Crystal record: CuCrS2 (P63/mmc)

This crystal was modelled from AuCoS2 (P63/mmc) by replacing Au by Cu, then replacing Co by Cr.

Structure relaxed by PBEsol in the program VASP. Also run on that structure: the hybrid HSE06 (VASP). Relaxed separately: the machine-learned potential MACE-MPA-0.

Computing times, on virtual CPUs of a shared Intel Xeon server
Method | k-points | One run
PBEsol (VASP) | 13×13×3 | not given
r2SCAN (Quantum ESPRESSO) | 13×13×3 | 6.5 min on 16 CPUs
TASK (VASP) | 13×13×3 | not given
HSE06 (VASP) | 7×7×2 | not given
MACE-MPA-0 | n/a | under 1 s on 1 CPU
PBEsol+DMFT (w2dynamics) | 14×14×4 | not given
One run is the wall time to compute the 8-atom cell from scratch, at fixed geometry with those k-points, plus any analysis of its bands, orbitals and charges, which differs between methods. DMFT's k-points and times are for primitive cells, which can have fewer atoms, and one run covers its bands and all the iterations of its loop.

The formation energy's elemental references include the S8 molecule. Bulk CuCrS2 was computed with parallel spins. At its relaxed geometry under PBEsol, one antiparallel start ends within 15 meV per magnetic atom, so the true order is left open.

The crystal is hexagonal (P63/mmc). Its primitive cell in extended XYZ format, in Å:
8
Lattice="3.4725 0 0 -1.7362 3.0073 0 0 0 13.516" pbc="T T T"
S 0 2.005 1.257
S 1.736 1.002 12.259
S 1.736 1.002 8.015
S 0 2.005 5.501
Cr 0 0 0
Cr 0 0 6.758
Cu 0 2.005 3.379
Cu 1.736 1.002 10.137

At 0 K, MACE-MPA-0 finds it unstable, with imaginary vibration in a supercell of 32 atoms (down to 56i cm⁻¹).

Property | PBEsol | HSE06 | MACE-MPA-0
Band gap (eV) | 0.42 | 1.80 | n/a
Formation energy (eV/atom) | −0.467 | n/a | −0.473
Spin moment per atom (μB) | 0.75 | 0.75 | n/a
Volume per atom (Å³) | 17.64 | n/a | 18.63
Bulk modulus (GPa) | n/a | n/a | 76

In PBEsol the valence edge is mainly S p and Cr d; the conduction edge is mainly Cr d. Dynamical mean-field theory (PBEsol+DMFT in w2dynamics; U = 4.5 eV and J = 0.7 eV on Cr d; a static U of 3 eV on S p) describes the paramagnet at 600 K. Such results depend on U and J, and a gap is typically 0.6 eV off. The paramagnet is an insulator, whose states are 26% Cr d just below the gap and 68% just above. It has a gap of about 1.1 eV and unscreened d moments of up to 3.1 μB.

A sample of this composition has been made, with a cell that fits R3m (Kanematsu et al., 2021).